Relaxed structures: K2PdF4

Films of K2PdF4 with (001) faces were cut to different thicknesses. Each has the bulk's composition, and bare surfaces. Indices refer to the conventional cell of the ordered crystal (I4/mmm). The in-plane lattice was held at the bulk's, and all atoms relaxed.

K2PdF4 (I4/mmm), relaxed in revPBE (SIESTA):
{"group": "I4/mmm", "cell": {"a": 4.452, "c": 13.334}, "sites": [["F", "4c", 0, 0.5, 0], ["F", "4e", 0, 0, 0.159], ["K", "4e", 0, 0, 0.3602], ["Pd", "2a", 0, 0, 0]]}

The (001) surface of K2PdF4 (I4/mmm), 6.4 Å film, relaxed in PBEsol (VASP):
7
Lattice="4.3001 0 0 0 4.3001 0 0 0 17.1295" pbc="T T F"
F 2.15 2.15 6.511
K 0 0 6.803
F 2.15 0 8.565
F 0 2.15 8.565
Pd 2.15 2.15 8.565
K 0 0 10.327
F 2.15 2.15 10.619

The (001) surface of K2PdF4 (I4/mmm), 6.4 Å film, relaxed in revPBE (SIESTA):
7
Lattice="4.4514 0 0 0 4.4514 0 0 0 17.1295" pbc="T T F"
F 2.226 2.226 6.459
K 0 0 6.729
F 2.226 0 8.565
F 0 2.226 8.565
Pd 2.226 2.226 8.565
K 0 0 10.401
F 2.226 2.226 10.671

The (001) surface of K2PdF4 (I4/mmm), 12.8 Å film, relaxed in PBEsol (VASP):
14
Lattice="4.3001 0 0 0 4.3001 0 0 0 23.5191" pbc="T T F"
F 2.15 2.15 6.495
K 0 0 6.797
F 2.15 0 8.542
F 0 2.15 8.542
Pd 2.15 2.15 8.548
K 0 0 10.342
F 2.15 2.15 10.619
F 0 0 12.9
K 2.15 2.15 13.177
Pd 0 0 14.971
F 2.15 0 14.977
F 0 2.15 14.977
K 2.15 2.15 16.722
F 0 0 17.024

The (001) surface of K2PdF4 (I4/mmm), 12.8 Å film, relaxed in revPBE (SIESTA):
14
Lattice="4.4514 0 0 0 4.4514 0 0 0 23.5191" pbc="T T F"
F 2.226 2.226 6.308
K 0 0 6.592
F 2.226 0 8.404
F 0 2.226 8.404
Pd 2.226 2.226 8.41
K 0 0 10.296
F 2.226 2.226 10.538
F 0 0 12.981
K 2.226 2.226 13.223
Pd 0 0 15.109
F 2.226 0 15.115
F 0 2.226 15.115
K 2.226 2.226 16.927
F 0 0 17.211

The (001) surface of K2PdF4 (I4/mmm), 19.2 Å film, relaxed in PBEsol (VASP):
21
Lattice="4.3001 0 0 0 4.3001 0 0 0 29.9087" pbc="T T F"
F 2.15 2.15 6.483
K 0 0 6.785
F 2.15 0 8.527
F 0 2.15 8.527
Pd 2.15 2.15 8.533
K 0 0 10.331
F 2.15 2.15 10.6
F 0 0 12.876
K 2.15 2.15 13.172
Pd 0 0 14.954
F 2.15 0 14.954
F 0 2.15 14.954
K 2.15 2.15 16.737
F 0 0 17.033
F 2.15 2.15 19.309
K 0 0 19.578
F 2.15 0 21.382
F 0 2.15 21.382
Pd 2.15 2.15 21.375
K 0 0 23.123
F 2.15 2.15 23.425

The (001) surface of K2PdF4 (I4/mmm), 19.2 Å film, relaxed in revPBE (SIESTA):
21
Lattice="4.4514 0 0 0 4.4514 0 0 0 29.9087" pbc="T T F"
F 2.226 2.226 6.17
K 0 0 6.455
F 2.226 0 8.262
F 0 2.226 8.262
Pd 2.226 2.226 8.27
K 0 0 10.158
F 2.226 2.226 10.39
F 0 0 12.821
K 2.226 2.226 13.088
Pd 0 0 14.954
F 2.226 0 14.954
F 0 2.226 14.954
K 2.226 2.226 16.821
F 0 0 17.088
F 2.226 2.226 19.519
K 0 0 19.75
F 2.226 0 21.647
F 0 2.226 21.647
Pd 2.226 2.226 21.639
K 0 0 23.454
F 2.226 2.226 23.739
